Relaxed structures: InNH5OF4

One point defect at a time was put into InNH5OF4: H vacancy (site 2 of 5); H vacancy (site 3 of 5); F vacancy (site 3 of 4). The perfect cell has 24 atoms. Its lattice was held, and the atoms relaxed.

InNH5OF4 (P-1), relaxed in PBEsol (VASP):
{"group": "P-1", "cell": {"a": 5.76, "b": 6.232, "c": 6.768, "alpha": 69.16, "beta": 88.77, "gamma": 80.23}, "sites": [["F", "2i", 0.1398, 0.4348, 0.7847], ["F", "2i", 0.2142, 0.9199, 0.6331], ["F", "2i", 0.3777, 0.6829, 0.0057], ["F", "2i", 0.3853, 0.6931, 0.3815], ["H", "2i", 0.0526, 0.9393, 0.8104], ["H", "2i", 0.0923, 0.388, 0.2854], ["H", "2i", 0.1159, 0.1963, 0.9774], ["H", "2i", 0.2083, 0.9069, 0.1408], ["H", "2i", 0.228, 0.1296, 0.4487], ["In", "2i", 0.4431, 0.5885, 0.7218], ["N", "2i", 0.0626, 0.0367, 0.0694], ["O", "2i", 0.242, 0.2682, 0.3138]]}

InNH5OF4 (P-1), relaxed in LDA (SIESTA):
{"group": "P-1", "cell": {"a": 5.62, "b": 6.118, "c": 6.687, "alpha": 110.56, "beta": 90.35, "gamma": 98.59}, "sites": [["F", "2i", 0.1371, 0.5693, 0.7766], ["F", "2i", 0.2095, 0.0797, 0.6278], ["F", "2i", 0.3763, 0.3132, 0.0021], ["F", "2i", 0.386, 0.3025, 0.3775], ["H", "2i", 0.0567, 0.0631, 0.8078], ["H", "2i", 0.0834, 0.6071, 0.2837], ["H", "2i", 0.1214, 0.7987, 0.979], ["H", "2i", 0.2134, 0.0974, 0.1522], ["H", "2i", 0.2226, 0.8764, 0.4483], ["In", "2i", 0.4464, 0.4106, 0.7213], ["N", "2i", 0.0637, 0.9628, 0.0723], ["O", "2i", 0.2355, 0.7334, 0.309]]}

A neutral H vacancy (site 2 of 5) in InNH5OF4 (P-1), 24-atom cell, spin-polarized, relaxed in r2SCAN (VASP) (doubtful):
23
Lattice="5.7529 -0.0217 -0.0157 1.0219 6.1052 0.0126 0.1151 2.3293 6.3619" pbc="T T T"
F 2.888 4.193 0.048
H 5.918 4.915 0.155
N 0.381 0.392 0.447
H 2.11 5.872 0.882
H 5.526 0.787 1.189
F 5.621 3.981 1.365
In 3.76 3.219 1.753
O 1.834 2.147 1.933
F 4.606 1.338 2.316
F 2.989 5.139 2.44
H 1.547 1.773 2.858
H 5.372 6.58 3.522
F 3.885 3.319 3.913
F 2.266 7.124 4.034
O 5.174 6.063 4.359
H 5.896 5.4 4.519
In 3.207 5.275 4.606
F 1.327 4.47 4.973
H 1.295 7.652 5.178
H 4.698 2.528 5.51
N 6.445 8.019 5.928
H 0.941 3.477 6.244
F 4.024 4.263 6.313

A neutral H vacancy (site 2 of 5) in InNH5OF4 (P-1), 24-atom cell, spin-polarized, relaxed in PBEsol (VASP):
23
Lattice="5.7598 0.0052 -0.0003 1.0518 6.1422 0.0444 0.1432 2.3724 6.3368" pbc="T T T"
F 2.972 4.257 0.044
H 5.999 4.934 0.243
N 0.395 0.405 0.453
H 2.173 5.944 0.956
H 5.53 0.847 1.209
F 5.667 3.917 1.395
In 3.734 3.234 1.764
O 1.765 2.285 1.903
F 4.597 1.347 2.319
F 3.03 5.199 2.428
H 1.486 1.906 2.836
H 5.422 6.658 3.532
F 3.923 3.371 3.912
F 2.289 7.2 4.03
O 5.229 6.128 4.386
In 3.267 5.349 4.593
H 5.97 5.457 4.551
F 1.373 4.549 4.972
H 1.389 7.703 5.194
H 4.73 2.555 5.527
N 6.539 8.102 5.982
H 0.983 3.539 6.2
F 4.007 4.297 6.314

A neutral H vacancy (site 2 of 5) in InNH5OF4 (P-1), 24-atom cell, spin-polarized, relaxed in LDA (SIESTA):
23
Lattice="5.6199 -0.0497 -0.0622 0.9681 6.0411 0.0329 0.0494 2.3362 6.2654" pbc="T T T"
H 5.801 4.74 0.174
N 0.387 0.401 0.461
H 2.094 5.842 0.99
H 5.356 0.799 1.153
F 5.549 3.737 1.373
In 3.556 3.135 1.712
O 1.575 2.305 1.824
F 4.448 1.268 2.262
F 2.94 5.129 2.337
H 1.293 1.932 2.771
H 5.223 6.54 3.436
F 3.746 3.264 3.849
F 2.082 7.075 3.928
O 5.041 6.011 4.317
In 3.108 5.255 4.497
H 5.773 5.294 4.452
F 1.229 4.429 4.858
H 1.246 7.553 5.097
H 4.49 2.445 5.372
N 6.235 7.894 5.839
H 0.891 3.507 6.124
F 3.769 4.172 6.22
F 2.951 6.541 6.253

A neutral H vacancy (site 3 of 5) in InNH5OF4 (P-1), 24-atom cell, spin-polarized, relaxed in r2SCAN (VASP) (doubtful):
23
Lattice="5.7529 -0.0217 -0.0157 1.0219 6.1052 0.0126 0.1151 2.3293 6.3619" pbc="T T T"
H 5.917 4.893 0.018
F 2.816 4.144 0.056
N 0.333 0.243 0.593
H 2.23 5.869 0.879
F 5.548 3.962 1.226
H 5.519 0.839 1.257
In 3.68 3.162 1.75
H 0.993 2.996 1.772
O 1.713 2.362 2.006
F 4.698 1.374 2.321
F 3.036 5.143 2.421
H 1.486 1.88 2.853
H 5.361 6.551 3.581
F 3.915 3.304 3.895
F 2.233 7.1 4.07
O 5.147 6.032 4.399
In 3.16 5.228 4.604
H 5.876 5.357 4.551
F 1.283 4.429 4.894
H 1.433 7.708 5.169
H 4.801 2.625 5.537
N 6.527 8.063 5.922
F 3.998 4.217 6.318

A neutral H vacancy (site 3 of 5) in InNH5OF4 (P-1), 24-atom cell, spin-polarized, relaxed in PBEsol (VASP):
23
Lattice="5.7598 0.0052 -0.0003 1.0518 6.1422 0.0444 0.1432 2.3724 6.3368" pbc="T T T"
F 2.841 4.169 0.062
H 5.948 4.859 0.218
N 0.349 0.249 0.59
H 2.256 5.891 0.978
H 5.556 0.911 1.235
F 5.577 3.986 1.159
H 0.987 3.021 1.759
In 3.665 3.192 1.752
O 1.716 2.394 2.025
F 4.716 1.448 2.341
F 3.117 5.222 2.383
H 1.478 1.907 2.894
H 5.405 6.683 3.576
F 3.956 3.378 3.877
F 2.263 7.193 4.089
O 5.202 6.127 4.395
H 5.969 5.45 4.53
In 3.242 5.31 4.582
F 1.339 4.556 4.796
H 1.467 7.719 5.215
H 4.791 2.639 5.601
N 6.589 8.138 6.008
F 4.02 4.269 6.309

A neutral H vacancy (site 3 of 5) in InNH5OF4 (P-1), 24-atom cell, spin-polarized, relaxed in LDA (SIESTA):
23
Lattice="5.6199 -0.0497 -0.0622 0.9681 6.0411 0.0329 0.0494 2.3362 6.2654" pbc="T T T"
F 3.779 1.817 -0.029
F 2.702 4.091 0.027
H 5.741 4.743 0.037
N 0.328 0.266 0.6
H 2.148 5.778 1.026
F 5.405 3.878 1.124
H 5.344 0.857 1.197
H 0.868 2.99 1.681
In 3.52 3.106 1.716
O 1.595 2.318 1.937
F 4.576 1.371 2.324
F 2.977 5.123 2.333
H 1.361 1.833 2.829
H 5.204 6.556 3.509
F 3.787 3.265 3.847
F 2.1 7.063 3.99
H 5.765 5.272 4.45
O 5.008 6.001 4.354
In 3.073 5.197 4.523
F 1.184 4.406 4.7
H 1.363 7.619 5.093
H 4.589 2.602 5.37
N 6.297 7.981 5.813

A neutral F vacancy (site 3 of 4) in InNH5OF4 (P-1), 24-atom cell, relaxed in r2SCAN (VASP) (doubtful):
23
Lattice="5.7529 -0.0217 -0.0157 1.0219 6.1052 0.0126 0.1151 2.3293 6.3619" pbc="T T T"
H 5.844 5.029 0.334
N 0.458 0.449 0.355
H 2.218 5.909 0.733
H 5.744 0.875 1.157
F 5.662 3.749 1.329
F 3.086 4.929 1.635
In 3.773 2.97 1.827
H 1.058 2.939 1.986
F 4.634 1.112 2.211
O 1.766 2.288 2.241
H 1.601 1.969 3.174
H 5.427 6.542 3.595
F 4.092 3.255 3.893
In 3.112 5.261 4.217
O 5.191 6.113 4.457
F 2.448 7.319 4.527
H 5.84 5.365 4.586
F 1.207 4.349 4.808
H 1.102 7.628 5.272
H 4.6 2.59 5.629
H 0.956 3.472 6.011
N 6.345 8.078 6.041
F 3.643 4.589 6.247

A neutral F vacancy (site 3 of 4) in InNH5OF4 (P-1), 24-atom cell, relaxed in PBEsol (VASP):
23
Lattice="5.7598 0.0052 -0.0003 1.0518 6.1422 0.0444 0.1432 2.3724 6.3368" pbc="T T T"
N 0.416 0.461 0.337
H 5.917 5.023 0.383
H 2.226 6.031 0.851
H 5.623 0.932 1.118
F 5.637 3.916 1.479
F 3.043 5.091 1.841
In 3.731 3.079 1.92
H 1.001 3.027 1.972
F 4.652 1.213 2.219
O 1.725 2.343 2.174
H 1.56 1.94 3.094
H 5.495 6.638 3.554
F 4.07 3.195 4.036
In 3.253 5.28 4.256
O 5.273 6.179 4.428
F 2.491 7.298 4.413
H 5.967 5.444 4.564
F 1.294 4.459 4.822
H 1.312 7.585 5.3
H 4.703 2.493 5.45
H 0.957 3.537 5.964
N 6.478 8.093 6.032
F 3.739 4.772 6.296

A neutral F vacancy (site 3 of 4) in InNH5OF4 (P-1), 24-atom cell, relaxed in LDA (SIESTA):
23
Lattice="5.6199 -0.0497 -0.0622 0.9681 6.0411 0.0329 0.0494 2.3362 6.2654" pbc="T T T"
N 0.415 0.497 0.32
H 5.662 4.906 0.336
H 2.138 5.936 0.834
H 5.503 0.944 1.054
F 5.438 3.804 1.395
In 3.547 2.958 1.832
F 2.915 4.978 1.808
H 0.875 2.992 1.999
F 4.538 1.147 2.183
O 1.584 2.269 2.206
H 1.484 1.965 3.197
H 5.323 6.462 3.451
F 3.912 3.198 3.905
In 3.05 5.251 4.167
H 5.761 5.135 4.344
O 5.124 5.96 4.328
F 1.139 4.166 4.514
F 2.447 7.324 4.505
H 1.114 7.481 5.223
H 4.44 2.476 5.306
H 0.886 3.486 5.813
N 6.13 7.949 5.895
F 3.442 4.526 6.182
